Relaxed structures: PdAu2In

Films of PdAu2In with (100) faces were cut to different thicknesses. Each has the bulk's composition, and bare surfaces. The in-plane lattice was held at the bulk's, and all atoms relaxed.

PdAu2In (I-4m2), relaxed in r2SCAN+D3(BJ):
{"group": "I-4m2", "cell": {"a": 4.119, "c": 8.09}, "sites": [["Au", "2a", 0, 0, 0], ["Au", "2c", 0, 0.5, 0.25], ["In", "2d", 0, 0.5, 0.75], ["Pd", "2b", 0, 0, 0.5]]}

The (100) surface of PdAu2In (I-4m2), 4.1 Å film, relaxed in r2SCAN:
8
Lattice="4.1416 0 0 0 8.1446 0 0 0 15.0514" pbc="T T F"
In 0 6.174 6.399
Au 0 1.996 6.462
Au 2.071 4.027 6.478
Pd 2.071 0.02 6.707
Pd 0 4.092 8.344
Au 2.071 6.068 8.589
Au 0 8.099 8.573
In 2.071 2.102 8.653

The (100) surface of PdAu2In (I-4m2), 4.1 Å film, relaxed in PBEsol:
8
Lattice="4.1026 0 0 0 8.0999 0 0 0 15.0514" pbc="T T F"
In 0 6.142 6.406
Au 0 1.982 6.486
Au 2.051 4.002 6.486
Pd 2.051 0.024 6.712
Pd 0 4.074 8.34
In 2.051 2.092 8.646
Au 2.051 6.032 8.565
Au 0 8.052 8.566

The (100) surface of PdAu2In (I-4m2), 6.2 Å film, relaxed in r2SCAN:
12
Lattice="4.1416 0 0 0 8.1446 0 0 0 17.1027" pbc="T T F"
In 0 6.128 6.373
Au 0 2.046 6.52
Au 2.071 4.088 6.548
Pd 2.071 8.137 6.642
In 2.071 2.024 8.551
Pd 0 4.093 8.551
Au 2.071 6.086 8.551
Au 0 8.085 8.551
Pd 2.071 8.137 10.461
Au 0 2.046 10.582
Au 2.071 4.088 10.554
In 0 6.128 10.73

The (100) surface of PdAu2In (I-4m2), 6.2 Å film, relaxed in PBEsol:
12
Lattice="4.1026 0 0 0 8.0999 0 0 0 17.1027" pbc="T T F"
In 0 6.098 6.394
Au 0 2.032 6.533
Au 2.051 4.055 6.568
Pd 2.051 8.094 6.654
In 2.051 2.016 8.551
Pd 0 4.078 8.551
Au 2.051 6.052 8.551
Au 0 8.045 8.551
Pd 2.051 8.094 10.448
Au 2.051 4.055 10.535
Au 0 2.032 10.57
In 0 6.098 10.709

The (100) surface of PdAu2In (I-4m2), 8.2 Å film, relaxed in r2SCAN:
16
Lattice="4.1416 0 0 0 8.1446 0 0 0 19.1541" pbc="T T F"
In 0 6.149 6.353
Au 0 2.063 6.477
Au 2.071 4.118 6.54
Pd 2.071 8.121 6.613
In 2.071 2.028 8.492
Pd 0 4.068 8.625
Au 2.071 6.075 8.554
Au 0 8.101 8.555
Pd 2.071 8.14 10.529
Au 0 2.003 10.6
Au 2.071 4.029 10.599
In 0 6.1 10.662
Pd 0 4.048 12.541
Au 0 0.046 12.614
Au 2.071 6.135 12.677
In 2.071 2.077 12.801

The (100) surface of PdAu2In (I-4m2), 8.2 Å film, relaxed in PBEsol:
16
Lattice="4.1026 0 0 0 8.0999 0 0 0 19.1541" pbc="T T F"
In 0 6.116 6.392
Au 0 2.042 6.511
Au 2.051 4.078 6.574
Pd 2.051 8.084 6.639
In 2.051 2.017 8.515
Pd 0 4.05 8.62
Au 2.051 6.049 8.556
Au 0 8.063 8.57
Pd 2.051 0 10.534
Au 0 1.999 10.599
Au 2.051 4.013 10.584
In 0 6.067 10.639
Pd 0 4.034 12.516
Au 0 0.028 12.58
Au 2.051 6.092 12.643
In 2.051 2.066 12.763

The (100) surface of PdAu2In (I-4m2), 10.3 Å film, relaxed in r2SCAN:
20
Lattice="4.1416 0 0 0 8.1446 0 0 0 21.2054" pbc="T T F"
In 0 6.165 6.323
Au 0 2.064 6.487
Au 2.071 4.131 6.496
Pd 2.071 8.132 6.621
In 2.071 2.038 8.49
Au 2.071 6.082 8.538
Pd 0 4.071 8.571
Au 0 8.103 8.571
Au 0 2.009 10.603
Au 2.071 4.018 10.603
In 0 6.066 10.603
Pd 2.071 8.139 10.603
Pd 0 4.071 12.635
Au 0 8.103 12.634
In 2.071 2.038 12.716
Au 2.071 6.082 12.667
Pd 2.071 8.132 14.585
Au 0 2.064 14.718
Au 2.071 4.131 14.709
In 0 6.165 14.882

The (100) surface of PdAu2In (I-4m2), 10.3 Å film, relaxed in PBEsol:
20
Lattice="4.1026 0 0 0 8.0999 0 0 0 21.2054" pbc="T T F"
In 0 6.128 6.375
Au 0 2.045 6.522
Au 2.051 4.09 6.544
Pd 2.051 8.093 6.655
In 2.051 2.027 8.522
Au 2.051 6.051 8.55
Pd 0 4.051 8.583
Au 0 8.066 8.59
Au 0 2.006 10.603
Au 2.051 4.012 10.603
In 0 6.039 10.603
Pd 2.051 8.09 10.603
Pd 0 4.051 12.622
Au 0 8.066 12.616
In 2.051 2.027 12.684
Au 2.051 6.051 12.656
Pd 2.051 8.093 14.55
Au 0 2.045 14.683
Au 2.051 4.09 14.662
In 0 6.128 14.831

The (100) surface of PdAu2In (I-4m2), 10.3 Å film, relaxed in r2SCAN+D3(BJ):
20
Lattice="4.1187 0 0 0 8.0924 0 0 0 21.2054" pbc="T T F"
In 0 6.127 6.315
Au 0 2.05 6.482
Au 2.059 4.106 6.491
Pd 2.059 8.078 6.615
In 2.059 2.026 8.491
Au 2.059 6.042 8.543
Pd 0 4.043 8.576
Au 0 8.053 8.573
Au 0 1.995 10.603
Au 2.059 3.993 10.603
In 0 6.031 10.603
Pd 2.059 8.085 10.603
Pd 0 4.043 12.63
Au 0 8.053 12.633
In 2.059 2.026 12.714
Au 2.059 6.042 12.663
Pd 2.059 8.078 14.591
Au 0 2.05 14.723
Au 2.059 4.106 14.715
In 0 6.127 14.891
